Computed properties of Fe3Rh5 (P4/mmm)

Fe3Rh5 was built from Co3Pt5 (P4/mmm) by replacing Pt by Rh, then replacing Co by Fe.

How was it computed?
PBEsol: plane-wave DFT (VASP), gave the structure
PET-OMat-S: machine-learned potential, relaxed for itself
r2SCAN+rVV10: meta-GGA DFT (VASP), at the PBEsol geometry

Computing times, on virtual CPUs of a shared Intel Xeon server
Method | k-points | One run
PBEsol (VASP) | 15×15×3 | not given
r2SCAN+rVV10 (VASP) | 15×15×3 | not given
PET-OMat-S | n/a | under 1 s on 1 CPU
PBEsol+DMFT (w2dynamics) | 16×16×4 | 15 min on 16 CPUs
One run is the wall time to compute the 8-atom cell from scratch, at fixed geometry with those k-points, plus any analysis of its bands, orbitals and charges, which differs between methods. DMFT's k-points and times are for primitive cells, which can have fewer atoms, and one run covers its bands and all the iterations of its loop.

The anisotropy is the energy with the spins across an axis, as a mean over such directions, less that with them along it. Here that axis is the crystal's main axis of symmetry. It is the spin-orbit part alone, with no dipolar or shape energy, for a perfectly ordered crystal at 0 K, from the magnetic force theorem on a finer k-mesh than the one listed (in the first method, 24×24×5). In tests on 17 metals, PBEsol gave the measured sign for 16, but came within a factor of two for only 10. The spins were started parallel, and another order may lie lower.

Where are the atoms?
The crystal is tetragonal (P4/mmm). Its primitive cell in extended XYZ format, in Å:
8
Lattice="2.6492 0 0 0 2.6492 0 0 0 14.3962" pbc="T T T"
Fe 0 0 0
Fe 1.325 1.325 5.426
Fe 1.325 1.325 8.971
Rh 0 0 7.198
Rh 0 0 3.686
Rh 0 0 10.71
Rh 1.325 1.325 1.743
Rh 1.325 1.325 12.653

What is known of its stability?
At 0 K, PET-OMat-S finds no imaginary vibration at the zone centre.

What does the calculation predict?
Formation energy (eV/atom): PBEsol gives 0.005, PET-OMat-S gives −0.011
Spin moment per atom (μB): PBEsol gives 0.85, r2SCAN+rVV10 gives 1.27
Volume per atom (Å³): PBEsol gives 12.63, PET-OMat-S gives 12.81
Magnetocrystalline anisotropy (positive for an easy axis), in meV/atom: PBEsol gives −0.101

It has no band gap in PBEsol, and the states at the Fermi level are mainly Rh d and Fe d. GAM in the program VASP has no result, as it relaxes the crystal to another structure. Dynamical mean-field theory (PBEsol+DMFT in w2dynamics; U = 6.6 eV and J = 0.82 eV on Fe d; U = 4.5 eV and J = 0.67 eV on Rh d) describes the paramagnet at 600 K. Such results depend on U and J. The paramagnet is a metal whose quasiparticles are damped, so its mass enhancement is rough. It has a mass enhancement of 3.3 and unscreened d moments of up to 1.9 μB.